Relaxed structures from a DFT study of Hf on Ti's site in BaTiO3 (R3m)

They can include metastable forms and reference structures, such as a clean host or a free molecule. Learned potentials proposed many of the starting structures, and made any amorphous part.

A periodic cell (Ba12HfO36Ti11), relaxed in r2SCAN:
60
Lattice="-5.6797 6.5584 -4.6628 2.8399 8.198 4.6628 5.6797 6.5584 -4.6628" pbc="T T T"
O 1.471 12.271 -6.956
O -2.842 9.806 -6.905
O 2.846 9.798 -6.9
O 1.455 17.241 -6.907
Hf 0.004 13.114 -5.805
O -2.832 6.538 -4.582
Ba -0.001 6.544 -4.65
O 2.833 6.544 -4.586
O -1.391 9.03 -4.563
O 1.398 9.028 -4.572
O 4.283 9.038 -4.585
O 0.004 11.436 -4.551
Ba 2.876 11.457 -4.635
O 1.463 13.964 -4.556
O 4.237 13.965 -4.567
O 2.844 16.378 -4.564
Ti 5.685 9.804 -3.557
Ti 0.002 9.788 -3.54
Ti 2.879 14.774 -3.545
Ba 0.001 3.287 -2.329
O 4.217 5.716 -2.294
Ba -2.817 8.205 -2.331
Ba 2.819 8.214 -2.328
O 5.682 8.258 -2.293
Ba 0.004 13.11 -2.279
Ba 5.675 13.106 -2.322
Ba 2.837 18.014 -2.331
O -1.382 5.759 -2.234
O 1.39 5.765 -2.241
O 0.003 8.19 -2.237
O -1.445 10.671 -2.24
O 1.447 10.672 -2.234
O 4.231 10.687 -2.244
O -2.836 13.099 -2.235
O 2.839 13.106 -2.237
O -1.398 15.587 -2.233
O 1.399 15.596 -2.242
O 4.282 15.591 -2.242
Ti 0.004 6.528 -1.225
Ti -2.84 11.478 -1.243
Ti 2.84 11.49 -1.227
Ti -0.004 16.389 -1.248
Ti 5.683 16.398 -1.231
Ba 2.809 4.897 0.018
Ba 0.006 9.846 0.003
Ba 5.676 9.879 0.014
O 1.401 2.484 0.077
O 0.003 4.919 0.086
O 1.445 7.4 0.1
O 4.219 7.405 0.107
O 2.84 9.813 0.103
O -1.39 12.306 0.082
O 1.405 12.308 0.088
O 4.275 12.308 0.091
O 7.074 12.308 0.074
Ti 2.801 8.215 1.116
Ti -0.022 13.128 1.104
Ti 5.703 13.134 1.096
O 1.399 9.025 2.423
Ba 2.841 8.196 4.66

A periodic cell (Ba12HfO36Ti11, charge +2), relaxed in r2SCAN:
60
Lattice="-5.6797 6.5584 -4.6628 2.8399 8.198 4.6628 5.6797 6.5584 -4.6628" pbc="T T T"
O -2.848 9.794 -6.92
O 2.883 9.782 -6.903
O 1.517 12.186 -6.935
O 1.465 17.24 -6.92
Hf 0.125 13.183 -6.024
Ti 2.704 8.294 -5.802
O 2.82 6.544 -4.599
Ba -0.002 6.551 -4.645
O 4.272 9.03 -4.596
O -1.338 9.127 -4.572
O 1.415 9.105 -4.62
Ba 2.869 11.494 -4.619
O 1.508 13.993 -4.64
O 4.274 13.985 -4.579
O 2.856 16.4 -4.555
O -2.806 6.543 -4.538
O -1.235 13.441 -4.463
O -0.489 12.063 -4.414
Ti 5.643 9.795 -3.579
Ti 2.883 14.789 -3.588
Ti -0.056 9.705 -3.291
O 4.265 5.737 -2.386
O 1.39 5.762 -2.259
Ba -2.79 8.214 -2.346
O 0.014 8.211 -2.271
Ba 2.81 8.204 -2.295
O 5.64 8.326 -2.297
O 1.396 10.679 -2.323
O 4.224 10.693 -2.284
Ba 5.654 13.117 -2.3
O -1.373 15.545 -2.257
Ba 2.81 18.016 -2.341
O -1.366 5.76 -2.233
O -1.415 10.621 -2.218
O -2.828 13.085 -2.219
O 2.85 13.093 -2.249
Ba 0.07 13.16 -2.16
O 1.414 15.604 -2.24
O 4.286 15.607 -2.239
Ti 0 16.389 -1.266
Ti 0.001 6.43 -1.166
Ti -2.869 11.482 -1.237
Ti 2.898 11.534 -1.22
Ba 2.719 4.838 -0.013
Ba 5.679 9.886 0.027
O 4.254 12.283 0.047
O 1.369 2.46 0.077
O -0.039 4.931 0.051
O 1.478 7.344 0.091
O 2.939 9.653 0.068
Ba 0.008 9.855 0.058
O -1.367 12.31 0.091
O 1.443 12.261 0.089
O 7.065 12.294 0.056
Ti 0.01 13.098 1.097
Ti 5.718 13.167 1.097
Ti 2.677 8.218 1.26
Ba 2.854 11.461 2.307
O 1.451 8.985 2.368
Ba 2.844 8.189 4.615

A periodic cell (Ba26HfO78Ti25), relaxed in r2SCAN:
130
Lattice="-2.8399 11.4772 -4.6628 -8.5196 -1.6396 -9.3255 -5.6797 6.5584 9.3255" pbc="T T T"
O -9.92 4.104 -11.565
O -9.893 8.987 -11.621
Hf -11.36 9.834 -10.49
Ba -8.49 8.174 -9.314
O -8.523 3.264 -9.234
O -9.969 5.747 -9.225
O -11.363 8.154 -9.215
O -12.822 10.68 -9.218
O -9.902 10.68 -9.219
O -7.12 10.674 -9.227
O -14.207 13.094 -9.23
Ti -8.52 1.613 -8.243
Ti -11.359 6.514 -8.217
Ti -8.485 11.496 -8.219
O -8.524 0.056 -6.958
Ba -8.516 4.913 -6.994
Ba -5.677 9.831 -6.993
O -9.977 2.487 -6.899
O -7.068 2.485 -6.901
O -11.367 4.904 -6.9
O -5.674 4.897 -6.899
O -12.806 7.39 -6.895
O -9.913 7.389 -6.894
O -7.118 7.388 -6.902
Ba -11.356 9.837 -6.948
O -8.516 9.812 -6.9
O -12.76 12.312 -6.899
O -9.962 12.312 -6.894
Ti -11.362 3.273 -5.911
Ti -5.68 3.28 -5.915
Ti -8.505 8.201 -5.906
Ti -11.369 13.121 -5.905
Ba -11.355 6.559 -4.661
Ba -5.68 6.559 -4.663
Ba -14.195 11.479 -4.656
Ba -8.521 11.472 -4.66
O -5.676 1.615 -4.565
Ba -8.518 1.671 -4.648
O -9.917 4.113 -4.569
O -7.122 4.112 -4.569
O -4.236 4.111 -4.569
O -8.517 6.529 -4.568
O -12.758 9.029 -4.568
O -9.967 9.03 -4.567
O -7.087 9.021 -4.574
O -4.282 9.019 -4.59
O -11.36 11.444 -4.566
O -5.69 11.45 -4.59
O -15.593 13.938 -4.588
O -12.789 13.941 -4.572
O -9.915 13.951 -4.568
Ti -8.518 4.923 -3.58
Ti -2.839 4.911 -3.584
Ti -11.36 9.831 -3.571
Ti -5.66 9.844 -3.581
Ti -14.218 14.76 -3.578
Ba -11.355 3.283 -2.327
Ba -5.682 3.28 -2.329
Ba -14.197 8.197 -2.332
Ba -8.517 8.197 -2.337
Ba -2.836 8.168 -2.339
O -4.31 10.627 -2.297
Ba -11.367 13.115 -2.336
Ba -5.706 13.123 -2.342
O -4.245 0.831 -2.246
O -2.846 3.247 -2.245
O -8.521 3.254 -2.24
O -7.08 5.744 -2.237
O -4.284 5.746 -2.237
O -12.756 5.751 -2.241
O -9.96 5.754 -2.243
O -11.356 8.17 -2.242
O -5.686 8.154 -2.239
O -12.801 10.658 -2.237
O -9.927 10.669 -2.234
O -7.143 10.67 -2.239
O -14.194 13.07 -2.236
O -8.527 13.091 -2.236
O -12.74 15.591 -2.238
Ti -2.834 1.638 -1.251
Ti -11.358 6.554 -1.254
Ti -5.682 6.551 -1.254
Ti -8.529 11.471 -1.254
Ti -14.197 11.456 -1.245
Ba -8.523 4.913 -0.002
Ba -2.837 4.908 -0.003
Ba -11.366 9.834 0
Ba -5.709 9.818 0.01
Ba -8.53 14.758 -0.004
O -4.285 2.471 0.092
O -1.407 2.474 0.073
O -11.351 4.893 0.077
O -5.682 4.891 0.095
O -12.799 7.395 0.077
O -9.917 7.391 0.094
O -7.126 7.39 0.095
O -4.236 7.386 0.1
O -8.522 9.811 0.095
O -12.752 12.309 0.096
O -9.962 12.306 0.095
O -7.08 12.314 0.098
O -11.357 14.729 0.093
Ti -5.686 3.279 1.079
Ti -8.523 8.195 1.082
Ti -11.352 13.107 1.083
Ti -5.718 13.134 1.104
Ba -11.339 6.567 2.323
Ba -5.685 6.556 2.333
Ba -8.523 11.472 2.335
O -7.117 4.114 2.424
O -4.239 4.116 2.427
O -8.518 6.534 2.424
O -9.961 9.03 2.425
O -7.077 9.032 2.424
O -5.684 11.453 2.429
O -9.909 13.945 2.419
O -7.117 13.942 2.416
O -8.516 16.365 2.421
Ti -8.516 4.913 3.407
Ti -5.678 9.838 3.413
Ti -8.522 14.755 3.412
Ba -8.513 8.199 4.659
O -7.074 5.753 4.757
O -4.283 5.753 4.756
O -5.681 8.172 4.756
O -7.123 10.667 4.757
O -8.519 13.087 4.753
Ti -5.676 6.557 5.737
O -7.127 7.389 7.085
Ba -5.678 6.554 9.308

A periodic cell (Ba12HfO36Ti11, charge +2), relaxed in HSE06:
60
Lattice="-5.6797 6.5584 -4.6628 2.8399 8.198 4.6628 5.6797 6.5584 -4.6628" pbc="T T T"
O -2.851 9.774 -6.904
O 2.879 9.761 -6.883
O 1.53 12.171 -6.923
Hf 0.112 13.183 -6.037
Ti 2.691 8.295 -5.832
O 2.814 6.525 -4.588
O 4.288 9.033 -4.586
O 1.424 9.105 -4.598
Ba 2.891 11.479 -4.624
O 1.52 13.998 -4.634
O 4.26 14.002 -4.558
O -2.806 6.53 -4.525
O -1.304 9.147 -4.531
O -1.243 13.46 -4.455
O 2.86 16.393 -4.542
O -0.55 12.139 -4.393
Ti 5.648 9.777 -3.622
Ti 2.879 14.795 -3.629
Ti -0.033 9.666 -3.29
O 4.257 5.73 -2.394
Ba -2.792 8.221 -2.368
Ba 2.794 17.994 -2.36
O 0.021 8.211 -2.262
Ba 2.809 8.212 -2.305
O 5.642 8.347 -2.301
O 1.41 10.688 -2.301
O 4.209 10.709 -2.261
Ba 5.653 13.112 -2.319
O -1.354 5.772 -2.208
O 1.37 5.771 -2.235
O -1.403 10.615 -2.197
O -4.185 10.692 -2.245
O -2.82 13.077 -2.202
O 2.848 13.083 -2.235
Ba 0.073 13.161 -2.165
O -1.359 15.548 -2.235
O 1.402 15.605 -2.22
O 4.292 15.616 -2.215
Ti -2.853 11.476 -1.284
Ti 2.892 11.54 -1.265
Ti -0.006 16.383 -1.306
Ti 0.002 6.403 -1.186
Ba 2.724 4.835 -0.03
Ba 5.684 9.906 0.004
Ba 2.835 14.734 0.004
O 1.36 2.473 0.083
O -0.036 4.928 0.059
O 1.483 7.348 0.118
O 2.948 9.622 0.092
Ba 0.008 9.864 0.056
O -1.353 12.316 0.107
O 1.427 12.271 0.11
O 4.26 12.285 0.061
O 7.052 12.298 0.06
Ti 5.727 13.161 1.042
Ti -0.002 13.106 1.067
Ti 2.64 8.224 1.252
Ba 2.85 11.451 2.275
O 1.445 8.98 2.378
Ba 2.838 8.182 4.59

A periodic cell (Ba12HfO36Ti11), relaxed in HSE06:
60
Lattice="-5.6797 6.5584 -4.6628 2.8399 8.198 4.6628 5.6797 6.5584 -4.6628" pbc="T T T"
O -2.842 9.786 -6.883
O 2.846 9.775 -6.878
O 1.479 12.266 -6.948
O 1.467 17.248 -6.888
Hf 0 13.112 -5.826
Ba 2.881 11.455 -4.653
O -2.832 6.525 -4.563
O 2.835 6.53 -4.57
O 4.289 9.042 -4.57
O -1.378 9.035 -4.54
O 1.387 9.032 -4.548
O 0.004 11.426 -4.536
O 1.469 13.966 -4.541
O 4.225 13.973 -4.543
O 2.845 16.364 -4.542
Ti 0.001 9.782 -3.578
Ti 5.679 9.795 -3.598
Ti 2.878 14.778 -3.584
O 4.207 5.71 -2.29
Ba -2.816 8.209 -2.347
Ba 2.82 8.216 -2.344
O 5.681 8.269 -2.29
Ba 0.007 13.112 -2.29
Ba 5.677 13.1 -2.337
Ba 2.838 18.015 -2.348
O -1.371 5.769 -2.213
O 1.374 5.775 -2.219
O 0.002 8.186 -2.221
O -1.452 10.679 -2.221
O 1.458 10.681 -2.212
O 4.216 10.697 -2.22
O -2.834 13.087 -2.216
O 2.839 13.093 -2.217
O -1.387 15.591 -2.214
O 1.391 15.602 -2.219
O 4.288 15.591 -2.226
Ti 0.001 6.53 -1.264
Ti -2.838 11.481 -1.286
Ti 2.839 11.497 -1.263
Ti -0.003 16.387 -1.287
Ti 5.683 16.39 -1.278
Ba 2.802 4.896 -0.003
Ba 0.007 9.857 -0.017
Ba 5.674 9.889 -0.005
Ba 2.84 14.735 -0.003
O 1.39 2.492 0.098
O 0 4.911 0.104
O 1.456 7.409 0.121
O 4.216 7.407 0.121
O 2.838 9.795 0.124
O -1.381 12.312 0.099
O 1.396 12.316 0.114
O 4.287 12.314 0.114
O 7.067 12.314 0.093
Ti 2.801 8.216 1.079
Ti -0.03 13.133 1.067
Ti 5.712 13.138 1.058
Ba 2.844 11.489 2.312
O 1.394 9.026 2.437
Ba 2.843 8.197 4.642

A periodic cell (Ba12HfO36Ti11, charge +1, net moment 1 μB), relaxed in HSE06:
60
Lattice="-5.6797 6.5584 -4.6628 2.8399 8.198 4.6628 5.6797 6.5584 -4.6628" pbc="T T T"
O 1.478 12.264 -6.953
O -2.839 9.784 -6.89
O 2.86 9.778 -6.886
O 1.476 17.262 -6.881
Hf -0.012 13.118 -5.822
Ba 0.004 6.549 -4.655
Ba 2.876 11.453 -4.656
O -2.803 6.499 -4.561
O 2.856 6.539 -4.591
O 1.41 9.029 -4.581
O 4.299 9.043 -4.573
O 4.211 13.992 -4.551
O 2.842 16.4 -4.573
O -1.365 9.037 -4.537
O -0.007 11.443 -4.533
O 1.466 13.987 -4.548
Ti -0.001 9.779 -3.57
Ti 5.672 9.772 -3.59
Ti 2.866 14.771 -3.587
Ba -2.809 8.182 -2.357
Ba 2.806 8.198 -2.357
Ba 0.023 3.302 -2.315
O 4.208 5.723 -2.29
O 5.689 8.276 -2.296
Ba -0.003 13.115 -2.286
Ba 5.645 13.088 -2.324
Ba 2.827 18.027 -2.34
O -1.363 5.761 -2.215
O 1.377 5.781 -2.219
O 0.014 8.203 -2.232
O -1.46 10.682 -2.226
O 1.452 10.699 -2.231
O 4.196 10.682 -2.18
O -2.833 13.121 -2.249
O 2.836 13.128 -2.247
O -1.371 15.588 -2.199
O 1.405 15.608 -2.23
O 4.305 15.606 -2.24
Ti 0.001 6.504 -1.254
Ti 2.799 11.557 -1.284
Ti 0.005 16.383 -1.294
Ti 5.65 16.417 -1.268
Ti -2.845 11.398 -1.237
Ba 0.001 0.001 0
Ba 2.806 4.866 -0.011
Ba -0.01 9.834 -0.018
Ba 5.68 9.895 0.014
O 1.393 2.496 0.105
O -0.007 4.924 0.101
O 1.454 7.392 0.137
O 4.193 7.483 0.098
O 2.846 9.834 0.103
O -1.363 12.312 0.093
O 1.437 12.263 0.099
O 4.297 12.339 0.109
O 7.082 12.324 0.081
Ti 5.717 13.147 1.045
Ti -0.038 13.13 1.076
Ti 2.752 8.036 1.231
O 1.445 9.045 2.376

A periodic cell (Ba12HfO36Ti11, charge +2), relaxed in DD-RSH-CAM:
60
Lattice="-5.6797 6.5584 -4.6628 2.8399 8.198 4.6628 5.6797 6.5584 -4.6628" pbc="T T T"
O -2.849 9.765 -6.901
O 2.874 9.753 -6.878
O 1.533 12.179 -6.934
Hf 0.115 13.191 -6.05
Ti 2.69 8.29 -5.829
O 2.814 6.517 -4.587
O 4.293 9.038 -4.586
O 1.436 9.091 -4.586
Ba 2.896 11.474 -4.633
O 1.526 14.001 -4.643
O -2.807 6.526 -4.526
O -1.281 9.158 -4.514
O -1.252 13.501 -4.48
O 4.249 14.001 -4.549
O 2.863 16.389 -4.54
O -0.577 12.191 -4.4
Ti 5.651 9.776 -3.631
Ti 2.874 14.794 -3.631
Ti -0.019 9.653 -3.277
O 4.257 5.73 -2.404
Ba -2.778 8.222 -2.375
Ba 2.791 17.989 -2.36
O 0.026 8.206 -2.251
Ba 2.813 8.208 -2.297
O 5.649 8.353 -2.319
O 1.413 10.688 -2.301
O 4.198 10.71 -2.257
Ba 5.652 13.106 -2.318
O -1.347 5.771 -2.204
O 1.369 5.77 -2.228
O -1.396 10.617 -2.195
O -4.172 10.693 -2.24
O -2.816 13.07 -2.202
O 2.842 13.076 -2.238
Ba 0.064 13.164 -2.171
O -1.361 15.551 -2.225
O 1.391 15.606 -2.22
O 4.292 15.619 -2.21
Ti -2.844 11.468 -1.285
Ti 2.886 11.547 -1.267
Ti -0.015 16.378 -1.312
Ti 0.008 6.399 -1.182
Ba 2.727 4.833 -0.03
Ba 5.678 9.908 0.002
Ba 2.83 14.733 0.003
O 1.361 2.478 0.083
O -0.037 4.929 0.057
O 1.474 7.344 0.128
O 2.939 9.605 0.107
Ba 0.006 9.863 0.06
O -1.347 12.319 0.109
O 1.424 12.273 0.108
O 4.257 12.287 0.056
O 7.049 12.3 0.06
Ti 5.731 13.16 1.038
Ti -0.003 13.11 1.065
Ti 2.633 8.213 1.256
Ba 2.852 11.45 2.27
O 1.441 8.973 2.383
Ba 2.837 8.178 4.585

A periodic cell (Ba12HfO36Ti11), relaxed in DD-RSH-CAM:
60
Lattice="-5.6797 6.5584 -4.6628 2.8399 8.198 4.6628 5.6797 6.5584 -4.6628" pbc="T T T"
O 1.479 12.266 -6.952
O -2.841 9.779 -6.88
O 2.845 9.766 -6.875
O 1.473 17.25 -6.885
Hf 0 13.114 -5.83
Ba 2.884 11.453 -4.656
O -2.833 6.52 -4.561
O 2.836 6.525 -4.569
O 4.293 9.043 -4.568
O -1.374 9.038 -4.536
O 1.382 9.034 -4.544
O 0.003 11.422 -4.537
O 1.472 13.967 -4.541
O 4.22 13.975 -4.539
O 2.845 16.358 -4.538
Ti 0.001 9.787 -3.582
Ti 5.68 9.793 -3.602
Ti 2.877 14.776 -3.587
Ba 2.839 18.012 -2.35
O 4.206 5.711 -2.294
Ba -2.813 8.211 -2.349
Ba 2.817 8.219 -2.348
O 5.681 8.269 -2.295
Ba 0.008 13.112 -2.291
Ba 5.677 13.098 -2.341
O -1.367 5.773 -2.209
O 1.369 5.78 -2.216
O 0.001 8.184 -2.22
O -1.456 10.681 -2.218
O 1.461 10.684 -2.209
O 4.21 10.699 -2.215
O -2.833 13.081 -2.214
O 2.838 13.087 -2.214
O -1.382 15.593 -2.212
O 1.387 15.602 -2.215
O 4.292 15.591 -2.225
Ti 0.001 6.535 -1.267
Ti -2.838 11.482 -1.288
Ti 2.839 11.498 -1.266
Ti -0.003 16.386 -1.289
Ti 5.684 16.387 -1.281
Ba 2.798 4.895 -0.005
Ba 0.007 9.857 -0.018
Ba 5.675 9.892 -0.007
Ba 2.841 14.736 -0.004
O 1.386 2.492 0.1
O 0 4.905 0.106
O 1.461 7.412 0.123
O 4.211 7.409 0.12
O 2.838 9.789 0.128
O -1.377 12.316 0.1
O 1.391 12.319 0.117
O 4.291 12.317 0.116
O 7.064 12.317 0.095
Ti 2.803 8.215 1.076
Ti -0.032 13.135 1.065
Ti 5.714 13.141 1.056
Ba 2.844 11.491 2.31
O 1.39 9.026 2.438
Ba 2.843 8.198 4.636

A periodic cell (Ba12HfO36Ti11, charge +1, net moment 1 μB), relaxed in DD-RSH-CAM:
60
Lattice="-5.6797 6.5584 -4.6628 2.8399 8.198 4.6628 5.6797 6.5584 -4.6628" pbc="T T T"
O 1.482 12.265 -6.957
O -2.838 9.774 -6.885
O 2.861 9.767 -6.885
O 1.48 17.263 -6.875
Hf -0.013 13.121 -5.816
Ba -5.674 6.557 -4.661
Ba 0.008 6.555 -4.658
Ba 2.881 11.45 -4.671
O -2.806 6.494 -4.563
O 2.857 6.536 -4.589
O 1.404 9.032 -4.574
O 4.302 9.043 -4.574
O 2.842 16.405 -4.575
O -1.357 9.037 -4.534
O -0.007 11.434 -4.532
O 1.468 13.995 -4.548
O 4.205 13.998 -4.547
Ti 0.009 9.777 -3.576
Ti 5.672 9.768 -3.592
Ti 2.864 14.771 -3.591
Ba -2.804 8.184 -2.363
Ba 2.807 8.202 -2.36
Ba 0.026 3.31 -2.316
O 4.205 5.72 -2.291
O 5.683 8.279 -2.295
Ba -0.003 13.111 -2.288
O 2.832 13.135 -2.254
Ba 5.641 13.08 -2.328
Ba 2.833 18.026 -2.342
O -1.355 5.766 -2.215
O 1.374 5.784 -2.213
O 0.017 8.195 -2.227
O -1.471 10.688 -2.216
O 1.455 10.711 -2.23
O 4.181 10.695 -2.176
O -2.837 13.119 -2.249
O -1.371 15.584 -2.199
O 1.402 15.61 -2.232
O 4.31 15.608 -2.243
Ti 0.006 6.509 -1.256
Ti 2.798 11.573 -1.29
Ti 0.004 16.379 -1.3
Ti 5.664 16.407 -1.283
Ti -2.847 11.391 -1.231
Ba 2.804 4.853 -0.014
Ba -0.01 9.835 -0.026
Ba 5.678 9.904 0.009
O 1.385 2.495 0.105
O -0.006 4.913 0.101
O 1.456 7.389 0.147
O 4.182 7.477 0.112
O 2.842 9.837 0.108
O -1.359 12.315 0.093
O 1.433 12.273 0.098
O 4.301 12.35 0.11
O 7.075 12.328 0.084
Ti 5.721 13.152 1.045
Ti -0.038 13.129 1.071
Ti 2.753 8.013 1.243
O 1.44 9.038 2.379
